Relaxed structures: Hf2TiGe2

Films of Hf2TiGe2 were cut with (100) or (101) faces. Each has the bulk's composition, and bare surfaces. Indices refer to the conventional cell of the ordered crystal (P4/mbm). The in-plane lattice was held at the bulk's, and all atoms relaxed.

The (100) surface of Hf2TiGe2 (P4/mbm), 10.3 Å film, relaxed in r2SCAN:
15
Lattice="6.907 0 0 0 3.7521 0 0 0 22.2102" pbc="T T F"
Hf 5.661 0 6.61
Ge 0.85 1.876 6.673
Ti 3.438 1.876 7.663
Ge 6.008 1.876 8.574
Hf 1.189 0 8.804
Hf 4.613 0 9.895
Ge 2.525 1.876 10.203
Ti 0 1.876 11.105
Ge 4.382 1.876 12.007
Hf 2.294 0 12.316
Hf 5.718 0 13.406
Ge 0.899 1.876 13.636
Ti 3.469 1.876 14.548
Ge 6.057 1.876 15.537
Hf 1.246 0 15.6

The (100) surface of Hf2TiGe2 (P4/mbm), 10.3 Å film, relaxed in PBEsol:
15
Lattice="6.8616 0 0 0 3.7249 0 0 0 22.2102" pbc="T T F"
Hf 5.598 0 6.64
Ge 0.848 1.862 6.677
Ti 3.42 1.862 7.7
Ge 5.976 1.862 8.587
Hf 1.192 0 8.809
Hf 4.585 0 9.899
Ge 2.505 1.862 10.212
Ti 0 1.862 11.105
Ge 4.356 1.862 11.998
Hf 2.276 0 12.311
Hf 5.67 0 13.401
Ge 0.886 1.862 13.624
Ti 3.442 1.862 14.51
Ge 6.013 1.862 15.533
Hf 1.263 0 15.571

The (101) surface of Hf2TiGe2 (P4/mbm), 9.8 Å film, relaxed in r2SCAN:
30
Lattice="6.907 0 0 0 7.8603 0 0 0 22.3045" pbc="T T F"
Ge 0.974 1.267 6.596
Hf 4.787 5.147 6.765
Ti 3.427 1.976 7.259
Ge 6.019 2.858 7.273
Hf 2.303 7.125 7.736
Ge 2.441 4.353 7.969
Hf 5.723 0.127 8.096
Ti 6.862 5.126 8.764
Ge 4.332 5.94 9.222
Hf 1.194 2.283 9.256
Hf 4.655 3.21 9.71
Ge 0.886 7.406 9.933
Ti 3.433 0.362 10.342
Ge 5.987 1.134 10.756
Hf 2.232 5.294 10.83
Ge 2.533 2.605 11.548
Hf 5.686 6.306 11.474
Ti 6.886 3.378 11.963
Ge 4.34 4.194 12.372
Hf 1.201 0.529 12.594
Hf 4.647 1.456 13.049
Ge 0.879 5.66 13.082
Ti 3.408 6.474 13.54
Hf 2.27 3.613 14.208
Ge 5.894 7.246 14.335
Hf 5.757 4.475 14.568
Ge 2.566 0.881 15.032
Ti 6.88 1.763 15.046
Hf 1.334 6.453 15.54
Ge 4.428 2.472 15.709

The (101) surface of Hf2TiGe2 (P4/mbm), 9.8 Å film, relaxed in PBEsol:
30
Lattice="6.8616 0 0 0 7.8074 0 0 0 22.3045" pbc="T T F"
Ge 0.969 1.257 6.629
Hf 4.755 5.13 6.787
Ti 3.417 1.952 7.296
Ge 5.984 2.849 7.318
Hf 2.291 7.068 7.757
Ge 2.42 4.313 7.978
Hf 5.68 0.13 8.131
Ti 6.816 5.098 8.772
Ge 4.302 5.896 9.24
Hf 1.185 2.267 9.27
Hf 4.62 3.185 9.719
Ge 0.882 7.356 9.944
Ti 3.412 0.362 10.339
Ge 5.948 1.132 10.761
Hf 2.211 5.249 10.827
Ge 2.518 2.582 11.543
Hf 5.642 6.272 11.478
Ti 6.843 3.352 11.965
Ge 4.312 4.166 12.36
Hf 1.189 0.529 12.586
Hf 4.616 1.447 13.034
Ge 0.871 5.625 13.064
Ti 3.385 6.424 13.533
Hf 2.249 3.584 14.173
Ge 5.851 7.209 14.326
Hf 5.722 4.454 14.547
Ge 2.554 0.865 14.986
Ti 6.848 1.762 15.008
Hf 1.324 6.391 15.517
Ge 4.4 2.457 15.675
